Relaxed structures: SnWO5

In SnWO5, every Sn atom was replaced by Si, Ti, Ge or Hf. Each began in the structure of SnWO5, and the atoms and the lattice relaxed within its symmetry.

GeWO5 (Pm), held on the lattice of SnWO5, relaxed in PBEsol (VASP):
{"group": "Pm", "cell": {"a": 3.794, "b": 3.778, "c": 6.73, "beta": 98.01}, "sites": [["Ge", "1a", 0.6096, 0, 0.7515], ["O", "1a", 0.2595, 0, 0.9082], ["O", "1a", 0.4207, 0, 0.4889], ["O", "1a", 0.8359, 0, 0.1886], ["O", "1b", 0.3494, 0.5, 0.2038], ["O", "1b", 0.7077, 0.5, 0.7495], ["W", "1a", 0.3173, 0, 0.2095]]}
